Trigonal Ga2Al4AsP5 from first principles

This crystal was built from Ga2Al4AsSb5 (P3m1; itself made from AlSb by substitution) by replacing Sb by P.

r2SCAN: meta-GGA DFT (VASP), gave the structure
HSE06: hybrid DFT (VASP), relaxed for itself
PBEsol: plane-wave DFT (VASP), relaxed for itself

Computing times, on virtual CPUs of a shared Intel Xeon server
Method | k-points | One run
r2SCAN (VASP) | 7×7×1 | not given
PBEsol (VASP) | 7×7×1 | not given
r2SCAN+D3(BJ) (GPAW) | 7×7×1 | 2.2 min on 2 CPUs
M08-SO (VASP) | 4×4×1 | not given
HSE06 (VASP) | 4×4×1 | not given
One run is the wall time to compute the 12-atom cell from scratch, at fixed geometry with those k-points, plus any analysis of its bands, orbitals and charges, which differs between methods. Semilocal runs correct the energies, forces and stresses of HSE06 (VASP) for a coarse k-mesh, and a single run's time leaves them out.

The formation energy's elemental references include orthorhombic P. The HSE06 k-mesh is coarse, which can put its gap about 0.1 eV off.

Trigonal, P3m1 (No. 156), with a = 3.889 Å, c = 19.049 Å
Al 1a (0, 0, 0.0008), 1b (1/3, 2/3, 0.1661), 1a (0, 0, 0.4959), 1b (1/3, 2/3, 0.6708)
Ga 1c (2/3, 1/3, 0.3309), 1c (2/3, 1/3, 0.8355)
As 1b (1/3, 2/3, 0.5421)
P 1b (1/3, 2/3, 0.0415), 1c (2/3, 1/3, 0.2066), 1a (0, 0, 0.3719), 1c (2/3, 1/3, 0.7112), 1a (0, 0, 0.8766)

Band gap (eV): r2SCAN gives 1.73, HSE06 gives 2.10, PBEsol gives 1.26
Formation energy (eV/atom): r2SCAN gives −0.646, HSE06 gives −0.635, PBEsol gives −0.487
Volume per atom (Å³): r2SCAN gives 20.79, HSE06 gives 20.85, PBEsol gives 20.74
Mean static permittivity: PBEsol gives 11.5
Bulk modulus (GPa): r2SCAN gives 87, PBEsol gives 84

In r2SCAN the gap is indirect; the valence edge is mainly As p and P p; the conduction edge is mainly P s, Al p and Ga p. M08-SO typically makes a semiconductor's gap 1.7 eV too wide. The hybrid M08-SO in the program VASP disagrees on the band gap, giving 3.95 eV. GAM in the program VASP disagrees on the formation energy, giving −0.094 eV/atom.

At 0 K, PBEsol finds no imaginary vibration at the zone centre.